EuHgTe2 (P4/mmm)

This crystal was built from PbHgTe2 (P4/mmm; itself made from PbTe by substitution) by replacing Pb by Eu.

Method
The geometry is from PBEsol (VASP, 500 eV cutoff) under symmetry constraints. Values from the machine-learned potential PET-OMat-S follow a separate relaxation.

Computing times, on virtual CPUs of a shared server
Method | k-points | One run
PBEsol (VASP) | 9×9×6 | 2.4 min on 4 CPUs
PET-OMat-S | n/a | under 1 s on 1 CPU
One run is the wall time to compute the 4-atom cell from scratch, at fixed geometry with those k-points, plus any analysis of its bands, orbitals and charges, which differs between methods.

A machine-learned potential finds that this structure, once disturbed, distorts and gains at least 19 meV per atom. The density of states is a broadened average over interpolated bands, and can be 20% or more from the value at the Fermi level itself. The orbitals' densities at the program's own Fermi level add up to more than the PBEsol density of states. Two such values in three are over 10% too low, and some by half. PBEsol: Without U the 4f levels lie too near the Fermi level. The Fermi velocity is from interpolated bands, which at times puts it 10 to 20% too low. Bulk EuHgTe2 was computed with parallel spins. At its relaxed geometry under PBEsol, the lower of two antiparallel starts ends within 15 meV per magnetic atom, so the true order is left open.

Properties
Property | PBEsol | PET-OMat-S
Formation energy (eV/atom) | −0.838 | −0.827
Spin moment per atom (μB) | 1.67 | n/a
Volume per atom (Å³) | 30.80 | 33.12
Bulk modulus (GPa) | n/a | 37
Density of states at E_F (states/eV per atom) | 1.13 | n/a
Mean Fermi velocity (10⁵ m/s) | 1.7 | n/a

It has no band gap in PBEsol, and the states at the Fermi level are mainly Eu f.

Stability
At 0 K, PET-OMat-S finds a vibration that is very soft or unstable.

Structure
The crystal is tetragonal (P4/mmm). Its primitive cell in POSCAR format:
EuHgTe2
1.0
4.3803 0 0
0 4.3803 0
0 0 6.4208
Te Hg Eu
2 1 1
Direct
0 0 0
0.5 0.5 0.5
0 0 0.5
0.5 0.5 0